Relaxed structures: Li2Ga

The outermost plane of Li on both faces of a (010) film of Li2Ga was replaced by Zn, Pd or Cd. The film has 12 atoms in its cell. They relaxed, at the in-plane lattice that an earlier step gave it.

A (010) film of Li2Ga, about 9 Å thick, relaxed in PBEsol:
12
Lattice="4.2964 0 0 0 4.4685 0 0 0 20.901" pbc="T T F"
Li 3.222 2.234 6.039
Ga 1.074 0 6.562
Li 3.222 0 8.028
Li 1.074 2.234 8.057
Li 1.074 0 9.663
Ga 3.222 2.234 9.692
Li 3.222 0 11.238
Ga 1.074 2.234 11.21
Li 3.222 2.234 12.844
Li 1.074 0 12.873
Ga 3.222 0 14.339
Li 1.074 2.234 14.863

A (010) film of Li2Ga, about 9 Å thick, with Zn for the outermost Li, relaxed in PBEsol:
12
Lattice="4.2964 0 0 0 4.4685 0 0 0 21.8262" pbc="T T F"
Ga 1.074 0 7.025
Zn 3.222 2.234 7.026
Li 3.222 0 8.499
Li 1.074 2.234 8.528
Li 1.074 0 10.141
Ga 3.222 2.234 10.143
Li 3.222 0 11.685
Ga 1.074 2.234 11.683
Li 1.074 0 13.327
Li 3.222 2.234 13.298
Ga 3.222 0 14.801
Zn 1.074 2.234 14.8

A (010) film of Li2Ga, about 9 Å thick, with Pd for the outermost Li, relaxed in PBEsol:
12
Lattice="4.2964 0 0 0 4.4685 0 0 0 21.8262" pbc="T T F"
Ga 1.074 0 7.126
Pd 3.222 2.234 7.438
Li 3.222 0 8.58
Li 1.074 2.234 8.652
Ga 3.222 2.234 10.113
Li 1.074 0 10.223
Li 3.222 0 11.603
Ga 1.074 2.234 11.713
Li 1.074 0 13.247
Li 3.222 2.234 13.174
Pd 1.074 2.234 14.389
Ga 3.222 0 14.7

A (010) film of Li2Ga, about 9 Å thick, with Cd for the outermost Li, relaxed in PBEsol:
12
Lattice="4.2964 0 0 0 4.4685 0 0 0 21.8262" pbc="T T F"
Cd 3.222 2.234 6.708
Ga 1.074 0 6.937
Li 3.222 0 8.479
Li 1.074 2.234 8.515
Li 1.074 0 10.121
Ga 3.222 2.234 10.173
Li 3.222 0 11.705
Ga 1.074 2.234 11.654
Li 1.074 0 13.348
Li 3.222 2.234 13.312
Ga 3.222 0 14.889
Cd 1.074 2.234 15.118
